Orthorhombic Sc2Co5NiB4 from first principles

Sc2Co5NiB4 was modelled from ScCo3B2 (P6/mmm) by replacing 16.7% of the Co by Ni in an ordered pattern.

How was it computed?
r2SCAN: meta-GGA DFT (our DFT code), gave the structure
HSE06: hybrid DFT (our DFT code), relaxed for itself
PBEsol: plane-wave DFT (our DFT code), relaxed for itself

Computing times, on virtual CPUs of a shared AMD EPYC server
Method | k-points | One run
r2SCAN (our DFT code) | 8×8×6 | 1.7 min on 1 CPU
PBEsol (our DFT code) | 8×8×6 | 64 s on 1 CPU
r2SCAN+rVV10 (our DFT code) | 8×8×6 | 75 s on 1 CPU
HSE06 (our DFT code) | 8×8×6 | 66 s on 8 CPUs
RPA@r2SCAN (VASP) | n/a | not given
One run is the wall time to compute the 12-atom cell from scratch, at fixed geometry with those k-points, plus any analysis of its bands, orbitals and charges, which differs between methods. The RPA's time for a cell covers about twenty starts of its program, on the primitive cell and several k-meshes, which count as one run.

The properties listed below are for a state with no moment on Co or Ni. HSE06 tends to make a metal's bands too wide and its moments too large, so a GGA is often nearer to measurement. The density of states is a broadened average over interpolated bands, and can be 20% or more from the value at the Fermi level itself.

Where are the atoms?
The crystal is orthorhombic, Cmmm (No. 65), with a = 4.884 Å, b = 8.387 Å, c = 5.893 Å. Its sites are B 8n (0, 0.331, 0.248); Sc 4k (0, 0, 0.247); Ni 2c (0, 1/2, 1/2); Co 2b (0, 1/2, 0), 4f (1/4, 1/4, 1/2), 4e (1/4, 1/4, 0).

What does the calculation predict?
Property | r2SCAN | HSE06 | PBEsol
Formation energy (eV/atom) | −0.489 | −0.334 | −0.611
Volume per atom (Å³) | 10.06 | 9.96 | 9.96
Bulk modulus (GPa) | n/a | n/a | 240
Density of states within 0.4 eV of E_F (states/eV per atom) | 0.48 | 0.27 | 0.52
Shear modulus (GPa) | n/a | n/a | 145
Debye temperature from elasticity (K) | n/a | n/a | 711

It has no band gap in r2SCAN, and the states at the Fermi level are mainly Co d. It has none in HSE06 either.

What is known of its stability?
At 0 K, r2SCAN finds it unstable, with imaginary vibration at the zone centre (down to 31i cm⁻¹), though HSE06 finds no imaginary vibration at the zone centre. The RPA's numerical error is about 5 meV per atom in a crystal with a clear gap and 15 in one without, or at times three times that, so it doesn't resolve smaller differences. Its formation energies count from magnetic elements whose own energies can be 0.1 to 0.2 eV per atom off. In RPA@r2SCAN (VASP), at the r2SCAN geometry, this crystal's formation energy from the elements is −0.439 eV/atom.